Crystal record: Mo3Si5C8 (R3m)

The starting structure is that of SiC (R3m), with 3/8 of the Si replaced by Mo in one ordered arrangement.

Our DFT code relaxed the cell in r2SCAN, with our DFT code's soft PAW datasets, plane waves to 500 eV, Gaussian smearing of 0.1 eV. A copy was also relaxed with PBEsol (our DFT code), the machine-learned potential MACE-MPA-0 and the hybrid HSE12 (our DFT code).

Computing times, on virtual CPUs of a shared AMD EPYC server
Method | k-points | One run
r2SCAN (our DFT code) | 12×12×12 | 3.8 min on 2 CPUs
r2SCAN (VASP) | 12×12×12 | not given
PBEsol (our DFT code) | 12×12×12 | 4.4 min on 1 CPU
SCAN+rVV10 (VASP) | 12×12×12 | not given
TPSS (VASP) | 12×12×12 | not given
HSE12 (our DFT code) | 11×11×11 | 2.3 min on 16 CPUs
HSE06 (our DFT code) | 11×11×11 | 2.3 min on 16 CPUs
MACE-MPA-0 | n/a | under 1 s on 1 CPU
One run is the wall time to compute the 16-atom cell from scratch, at fixed geometry with those k-points, plus any analysis of its bands, orbitals and charges, which differs between methods.

The formation energy's elemental references include diamond-cubic C. HSE12 tends to make a metal's bands too wide and its moments too large, so a GGA is often nearer to measurement. HSE12 is a refit of the screened hybrid HSE06, with more exact exchange. The density of states is a broadened average over interpolated bands, and can be 20% or more from the value at the Fermi level itself.

Method | Formation energy (eV/atom) | Bulk modulus (GPa) | Density of states within 0.4 eV of E_F (states/eV per atom)
r2SCAN | 0.081 | n/a | 0.34
PBEsol | 0.148 | n/a | 0.36
MACE-MPA-0 | 0.034 | 179 | n/a
HSE12 | n/a | n/a | 0.19

At 0 K, PBEsol finds no imaginary vibration at the zone centre. In r2SCAN it is unstable against its elements.

The crystal is trigonal (R3m). Its primitive cell in POSCAR format:
Mo3Si5C8
1.0
-3.1009 0 0
1.5504 -2.6854 0
1.5504 0.8951 21.6993
C Si Mo
8 5 3
Direct
0.9325 0.9662 0.8987
0.9414 0.4707 0.4122
0.1978 0.0989 0.2967
0.4365 0.7183 0.1548
0.6852 0.8426 0.5278
0.6932 0.3466 0.0398
0.522 0.261 0.7831
0.0957 0.5479 0.6436
0.7443 0.8721 0.6164
0.7533 0.3766 0.1299
0.0001 0.5001 0.5002
0.582 0.291 0.873
0.2563 0.1281 0.3844
0.1609 0.5805 0.7414
0.9982 0.9991 0.9973
0.5025 0.7513 0.2538